Relaxed structures: NbWMo2

In NbWMo2, every W atom was replaced by Ti or Ta. Each began in the structure of NbWMo2, and the atoms and the lattice relaxed within its symmetry.

NbWMo2 (Fm-3m), relaxed in LDA (ABINIT):
{"group": "Fm-3m", "cell": {"a": 6.294}, "sites": [["Mo", "8c", 0.25, 0.25, 0.25], ["Nb", "4b", 0, 0, 0.5], ["W", "4a", 0, 0, 0]]}

NbWMo2 (Fm-3m), relaxed in LAK (VASP):
{"group": "Fm-3m", "cell": {"a": 6.46}, "sites": [["Mo", "8c", 0.25, 0.25, 0.25], ["Nb", "4b", 0, 0, 0.5], ["W", "4a", 0, 0, 0]]}

NbTiMo2 (Fm-3m), relaxed in LAK (VASP):
{"group": "Fm-3m", "cell": {"a": 6.476}, "sites": [["Mo", "8c", 0.25, 0.25, 0.25], ["Nb", "4b", 0, 0, 0.5], ["Ti", "4a", 0, 0, 0]]}

NbTaMo2 (Fm-3m), relaxed in LDA (ABINIT):
{"group": "Fm-3m", "cell": {"a": 6.345}, "sites": [["Mo", "8c", 0.25, 0.25, 0.25], ["Nb", "4b", 0, 0, 0.5], ["Ta", "4a", 0, 0, 0]]}

NbTaMo2 (Fm-3m), relaxed in LAK (VASP):
{"group": "Fm-3m", "cell": {"a": 6.533}, "sites": [["Mo", "8c", 0.25, 0.25, 0.25], ["Nb", "4b", 0, 0, 0.5], ["Ta", "4a", 0, 0, 0]]}

NbTaMo2 (Fm-3m), relaxed in PBE (CP2K):
{"group": "Fm-3m", "cell": {"a": 6.469}, "sites": [["Mo", "8c", 0.25, 0.25, 0.25], ["Nb", "4b", 0, 0, 0.5], ["Ta", "4a", 0, 0, 0]]}

NbTaMo2 (Fm-3m), held on the lattice of NbWMo2, relaxed in PBEsol (VASP):
{"group": "Fm-3m", "cell": {"a": 6.333}, "sites": [["Mo", "8c", 0.25, 0.25, 0.25], ["Nb", "4b", 0, 0, 0.5], ["Ta", "4a", 0, 0, 0]]}

NbTaMo2 (Fm-3m), held on the lattice of NbWMo2, relaxed in LDA (ABINIT):
{"group": "Fm-3m", "cell": {"a": 6.294}, "sites": [["Mo", "8c", 0.25, 0.25, 0.25], ["Nb", "4b", 0, 0, 0.5], ["Ta", "4a", 0, 0, 0]]}

NbTaMo2 (Fm-3m), held on the lattice of NbWMo2, relaxed in LAK (VASP):
{"group": "Fm-3m", "cell": {"a": 6.46}, "sites": [["Mo", "8c", 0.25, 0.25, 0.25], ["Nb", "4b", 0, 0, 0.5], ["Ta", "4a", 0, 0, 0]]}

NbTaMo2 (Fm-3m), held on the lattice of NbWMo2, relaxed in PBE (CP2K):
{"group": "Fm-3m", "cell": {"a": 6.408}, "sites": [["Mo", "8c", 0.25, 0.25, 0.25], ["Nb", "4b", 0, 0, 0.5], ["Ta", "4a", 0, 0, 0]]}
